Computed properties of PdPt5GeSi5 (Pm)

PdPt5GeSi5 was modelled from Ni6GeSi5 (Pm; itself made from NiSi by substitution) by replacing 83.3% of the Ni by Pt in an ordered pattern, then replacing Ni by Pd.

Method
The DFT code relaxed the cell in PBE, with the DFT code's soft PAW datasets, plane waves to 420 eV, Gaussian smearing of 0.1 eV. A copy was also relaxed with the machine-learned potential MACE-MPA-0 and r2SCAN.

Computing times, on virtual CPUs of a shared Intel Xeon (Granite Rapids) server
Method | k-points | One run
PBE | 5×9×4 | 4.8 min on 1 CPU
r2SCAN | 5×9×4 | 4.5 min on 1 CPU
MACE-MPA-0 | n/a | under 1 s on 1 CPU
One run is the wall time to compute the 12-atom cell from scratch, at fixed geometry with those k-points, plus any analysis of its bands, orbitals and charges, which differs between methods.

The density of states is a broadened average over interpolated bands, and can be 20% or more from the value at the Fermi level itself.

Properties
Formation energy (eV/atom): PBE gives −0.548, MACE-MPA-0 gives −0.550, r2SCAN gives −0.547
Volume per atom (Å³): PBE gives 15.06, MACE-MPA-0 gives 14.70, r2SCAN gives 14.74
Bulk modulus (GPa): MACE-MPA-0 gives 172
Density of states within 0.4 eV of E_F (states/eV per atom): PBE gives 0.20, r2SCAN gives 0.17

It has no band gap in PBE.

Stability
At 0 K, MACE-MPA-0 finds no imaginary vibration in a supercell of 24 atoms.

Structure
The crystal is monoclinic (Pm). Its primitive cell in POSCAR format:
PdPt5GeSi5
1.0
6.0867 0 -0.046
0 3.479 0
-0.1314 0 8.5349
Si Pt Pd Ge
5 5 1 1
Direct
0.6116 0.5 0.4439
0.224 0 0.3907
0.9444 0.5 0.7788
0.5549 0 0.7202
0.2823 0.5 0.111
0.5475 0 0.2316
0.962 0.5 0.2851
0.2828 0.5 0.6032
0.2141 0 0.8837
0.6054 0.5 0.9351
0.8846 0 0.5603
0.8866 0 0.0564